Crystal record: ZrCrCSi (R3m)

This crystal was derived from ZrTiCSi (R3m; itself made from ZrTiC2 by substitution) by replacing Ti by Cr.

Structure relaxed by PBE in the program VASP. Relaxed separately: the machine-learned potential SevenNet-l3i5.

Computing times, on virtual CPUs of a shared server
Method | k-points | One run
PBE (VASP) | 12×12×12 | 1.9 min on 1 CPU
r2SCAN (VASP) | 12×12×12 | 6 min on 1 CPU
SevenNet-l3i5 | n/a | under 1 s on 1 CPU
One run is the wall time to compute the 4-atom cell from scratch, at fixed geometry with those k-points, plus any analysis of its bands, orbitals and charges, which differs between methods.

A machine-learned potential finds that this structure, once disturbed, distorts and gains at least 23 meV per atom. The density of states is a broadened average over interpolated bands, and can be 20% or more from the value at the Fermi level itself. The orbitals' densities at the program's own Fermi level add up to more than the PBE density of states. Two such values in three are over 10% too low, and some by half. The properties listed below are for a state with no moment on Cr. The formation energy's elemental references include diamond-cubic C. The Fermi velocity is from interpolated bands, which at times puts it 10 to 20% too low.

The crystal is trigonal (R3m). Its primitive cell in JSON:
{"lattice_angstrom": [[-3.1411, 0.0, 0.0], [1.5705, -2.7202, 0.0], [1.5705, 0.9067, 6.3074]], "species": ["C", "Si", "Cr", "Zr"], "fractional": [[0.525, 0.7625, 0.2875], [0.4742, 0.2371, 0.7114], [0.9535, 0.4767, 0.4302], [0.0473, 0.0237, 0.071]]}

Property | Method and value
Formation energy (eV/atom) | PBE gives −0.308, SevenNet-l3i5 gives −0.391
Volume per atom (Å³) | PBE gives 13.47, SevenNet-l3i5 gives 13.48
Bulk modulus (GPa) | SevenNet-l3i5 gives 176
Density of states at E_F (states/eV per atom) | PBE gives 0.51
Mean Fermi velocity (10⁵ m/s) | PBE gives 2.2

It has no band gap in PBE, and the states at the Fermi level are mainly Cr d.

At 0 K, SevenNet-l3i5 finds no imaginary vibration in a supercell of 16 atoms.